TiCrSn (Pnma)

The starting structure is that of HfMoGe (Pnma), with Mo replaced by Cr, Hf replaced by Ti, and Ge replaced by Sn.

VASP relaxed the atoms and the lattice in PBE, with PBE PAW potentials (Ti_pv, Cr_pv, Sn_d), a 520 eV cutoff, Gaussian smearing of 0.1 eV and 4×8×3 k-points along the computed cell's own vectors. The spins are collinear and spin–orbit coupling is left out, so no moment has an orbital part. An atom's moment is the part within a sphere round it, so the atoms' moments needn't add up to the cell's. In a test, a search of spin orders like the one below ended with antiparallel spins for three in four known antiferromagnets, and with parallel ones for seven in eight ferromagnets.

Computing times, on virtual CPUs of a shared server
Method | k-points | Work | Runs | Total CPU time
PBE (VASP) | 4×8×3 | 1 cell of 12 atoms, relaxed | 8 | 12 h
A total includes any relaxation, mostly from another method's geometry, and further runs for band edges, spin states, other properties or references, whose cells and meshes can differ.

The atoms moved far, or the cell changed much in shape, as it relaxed. So its bonds may not be those of the starting structure. The PBE formation energy is against the pure elements, each relaxed by the same method, and has no fitted corrections. In a test on known compounds, such values lay typically 0.05 eV per atom from measured enthalpies, and over 0.18 in one case of ten. It doesn't show whether the crystal is stable against other compounds.

The crystal is orthorhombic (Pnma). Its 12-atom cell in POSCAR format:
TiCrSn
1.0
7.8774 0 0
0 3.1613 0
0 0 8.303
Ti Cr Sn
4 4 4
Direct
0.0628 0.25 0.7017
0.5628 0.25 0.7983
0.9372 0.75 0.2983
0.4372 0.75 0.2017
0.0736 0.25 0.0825
0.5736 0.25 0.4175
0.9264 0.75 0.9175
0.4264 0.75 0.5825
0.2194 0.25 0.3964
0.7194 0.25 0.1036
0.7806 0.75 0.6036
0.2806 0.75 0.8964

Spin moments in μB, in the same order of atoms:
PBE: 0.02 0.02 0.02 0.02 0.15 0.15 0.15 0.15 0.00 0.00 0.00 0.00

Net spin moment of the 12-atom cell: PBE gives 0.69 μB
Formation energy: PBE gives −0.004 eV/atom
Volume: PBE gives 17.23 Å³ per atom

In PBE the state given has parallel spins, and no gap or one of under 0.1 eV. Its spins started with sizes of 3 μB on Cr. The crystal was first relaxed from a start with parallel spins, and two other patterns of signs were then tried at that geometry. The first state is the one given. The nearest other had antiparallel spins that cancel, and lay within 1 meV per atom of Cr of it, above or below. So small a difference leaves the true order open. The relaxation kept the symmetry of the atoms and their starting spins. Any distortions of under 0.02 Å were then averaged out.